Computed properties of CuMgZnAlTe4 (I-4)

CuMgZnAlTe4 was built from CuZn2AlTe4 (I-42m) by replacing 50% of the Zn by Mg in an ordered pattern.

How was it computed?
r2SCAN: meta-GGA DFT (our DFT code), gave the structure
HSE06: hybrid DFT (our DFT code), at the r2SCAN geometry
PBEsol: plane-wave DFT (our DFT code), relaxed for itself
PBEsol+U: plane-wave DFT (VASP; U = 5.2 eV on Cu d, U = 7.5 eV on Zn d), relaxed for itself

Computing times, on virtual CPUs of a shared AMD EPYC server
Method | k-points | One run
r2SCAN (our DFT code) | 6×6×6 | 85 s on 1 CPU
PBEsol (our DFT code) | 6×6×6 | 1.8 min on 1 CPU
PBEsol+U (VASP) | 6×6×6 | not given
r2SCAN+D4 (our DFT code) | 6×6×6 | 51 s on 1 CPU
HSE06 (our DFT code) | 4×4×4 | 97 s on 2 CPUs
DD-RSH-CAM (VASP) | 4×4×4 | not given
One run is the wall time to compute the 8-atom cell from scratch, at fixed geometry with those k-points, plus any analysis of its bands, orbitals and charges, which differs between methods. One run of DD-RSH-CAM (VASP) leaves out the run for its permittivity.

Spin-orbit coupling is left out of the properties listed below, though the crystal holds Te.

What does the calculation predict?
Property | r2SCAN | HSE06 | PBEsol | PBEsol+U
Band gap (eV) | 1.85 | 2.38 | 1.33 | 1.64
Formation energy (eV/atom) | −0.604 | n/a | −0.437 | n/a
Volume per atom (Å³) | 29.23 | n/a | 28.64 | 28.60
Mean static permittivity | 9.4 | n/a | 10.6 | n/a
Bulk modulus (GPa) | n/a | n/a | 49 | n/a
Harmonic-mean electron mass (m_e) | 0.153 | n/a | 0.117 | 0.131

In r2SCAN the gap is direct; the valence edge is mainly Te p and Cu d.

What is known of its stability?
At 0 K, r2SCAN finds no imaginary vibration at the zone centre. Its r2SCAN energy of mixing from CuZn2AlTe4 and CuMg2AlTe4 in the I-42m structure is +3 meV/atom.

Where are the atoms?
Tetragonal, I-4 (No. 82), with a = 6.170 Å, c = 12.283 Å
Al 2b (0, 0, 1/2)
Cu 2a (0, 0, 0)
Mg 2d (1/2, 0, 1/4)
Zn 2c (0, 1/2, 1/4)
Te 8g (0.243, 0.261, 0.3813)

Mg has 4 Te at 2.78 Å; Al has 4 Te at 2.64 Å; Zn has 4 Te at 2.65 Å.